Relaxed structures: LiSe

In LiSe, every Li atom was replaced by H, Na or K. Each began in the structure of LiSe, and the atoms and the lattice relaxed within its symmetry.

LiSe (P-1), relaxed in PBEsol (Quantum ESPRESSO):
{"group": "P-1", "cell": {"a": 4.338, "b": 4.48, "c": 5.261, "alpha": 65.06, "beta": 83.1, "gamma": 62.41}, "sites": [["Li", "2i", 0.2534, 0.6057, 0.2474], ["Se", "2i", 0.4124, 0.0301, 0.7722]]}

LiSe (P-1), relaxed in WC (GPAW):
{"group": "P-1", "cell": {"a": 4.364, "b": 4.509, "c": 5.273, "alpha": 65.08, "beta": 83.29, "gamma": 62.6}, "sites": [["Li", "2i", 0.2519, 0.6053, 0.2475], ["Se", "2i", 0.4128, 0.0295, 0.772]]}

LiSe (P-1), relaxed in BEEF-vdW (VASP):
{"group": "P-1", "cell": {"a": 4.393, "b": 4.494, "c": 5.456, "alpha": 65.84, "beta": 73.64, "gamma": 61.94}, "sites": [["Li", "2i", 0.2573, 0.8505, 0.753], ["Se", "2i", 0.4084, 0.8133, 0.2215]]}

LiSe (P-1), relaxed in HSE06 (VASP):
{"group": "P-1", "cell": {"a": 4.365, "b": 4.499, "c": 5.371, "alpha": 65.61, "beta": 73.48, "gamma": 62.01}, "sites": [["Li", "2i", 0.2542, 0.8464, 0.7573], ["Se", "2i", 0.4132, 0.8126, 0.2185]]}

LiSe (P-1), relaxed in LDA (SIESTA):
{"group": "P-1", "cell": {"a": 4.218, "b": 4.392, "c": 5.277, "alpha": 66.05, "beta": 85.7, "gamma": 64.8}, "sites": [["Li", "2i", 0.251, 0.6003, 0.2458], ["Se", "2i", 0.4038, 0.0274, 0.7698]]}

HSe (P-1), unstable to distortion according to a learned potential, relaxed in PBEsol (Quantum ESPRESSO):
{"group": "P-1", "cell": {"a": 3.93, "b": 3.975, "c": 5.071, "alpha": 85.15, "beta": 72.65, "gamma": 68.67}, "sites": [["H", "2i", 0.159, 0.7918, 0.1958], ["Se", "2i", 0.0932, 0.4271, 0.7421]]}

HSe (P-1), unstable to distortion according to a learned potential, relaxed in BEEF-vdW (VASP):
{"group": "P-1", "cell": {"a": 4.381, "b": 4.386, "c": 5.333, "alpha": 73.86, "beta": 88.02, "gamma": 72.3}, "sites": [["H", "2i", 0.2361, 0.853, 0.8036], ["Se", "2i", 0.4318, 0.0831, 0.7602]]}

HSe (P-1), unstable to distortion according to a learned potential, relaxed in r2SCAN (VASP):
{"group": "P-1", "cell": {"a": 4.112, "b": 4.133, "c": 5.199, "alpha": 83.41, "beta": 71.27, "gamma": 70.75}, "sites": [["H", "2i", 0.1712, 0.7692, 0.1747], ["Se", "2i", 0.0839, 0.4298, 0.7579]]}

NaSe (P-1), relaxed in PBEsol (Quantum ESPRESSO):
{"group": "P-1", "cell": {"a": 4.87, "b": 4.974, "c": 5.428, "alpha": 66.82, "beta": 86.74, "gamma": 64.99}, "sites": [["Na", "2i", 0.2285, 0.6062, 0.2401], ["Se", "2i", 0.4233, 0.0219, 0.7765]]}

NaSe (P-1), relaxed in BEEF-vdW (VASP):
{"group": "P-1", "cell": {"a": 4.934, "b": 5.091, "c": 5.803, "alpha": 64.72, "beta": 86.42, "gamma": 64.07}, "sites": [["Na", "2i", 0.2401, 0.5917, 0.2417], ["Se", "2i", 0.419, 0.0282, 0.7893]]}

NaSe (P-1), relaxed in HSE06 (VASP):
{"group": "P-1", "cell": {"a": 4.885, "b": 5.093, "c": 5.757, "alpha": 64.09, "beta": 86.43, "gamma": 64.01}, "sites": [["Na", "2i", 0.2393, 0.5897, 0.2393], ["Se", "2i", 0.4229, 0.0257, 0.7928]]}

NaSe (P-1), relaxed in LDA (SIESTA):
{"group": "P-1", "cell": {"a": 4.711, "b": 4.848, "c": 5.403, "alpha": 67.2, "beta": 88.36, "gamma": 66.88}, "sites": [["Na", "2i", 0.2266, 0.6043, 0.2396], ["Se", "2i", 0.4172, 0.0187, 0.7712]]}

KSe (Immm), relaxed in PBEsol (Quantum ESPRESSO) (doubtful):
{"group": "Immm", "cell": {"a": 4.954, "b": 6.334, "c": 8.967}, "sites": [["K", "4i", 0, 0, 0.2045], ["Se", "4h", 0, 0.3099, 0.5]]}

KSe (Immm), relaxed in WC (GPAW):
{"group": "Immm", "cell": {"a": 4.965, "b": 6.44, "c": 8.965}, "sites": [["K", "4i", 0, 0, 0.206], ["Se", "4h", 0, 0.3127, 0.5]]}

KSe (Immm), relaxed in BEEF-vdW (VASP):
{"group": "Immm", "cell": {"a": 5.101, "b": 6.756, "c": 9.143}, "sites": [["K", "4i", 0, 0, 0.21], ["Se", "4h", 0, 0.3186, 0.5]]}

KSe (Immm), relaxed in HSE06 (VASP):
{"group": "Immm", "cell": {"a": 5.027, "b": 6.701, "c": 8.97}, "sites": [["K", "4i", 0, 0, 0.2105], ["Se", "4h", 0, 0.3212, 0.5]]}

KSe (Immm), relaxed in LDA (SIESTA) (doubtful: it relaxed to a cell whose proportions differ from the given one's by over 8%):
{"group": "Immm", "cell": {"a": 4.91, "b": 5.787, "c": 9.047}, "sites": [["K", "4i", 0, 0, 0.193], ["Se", "4h", 0, 0.2862, 0.5]]}
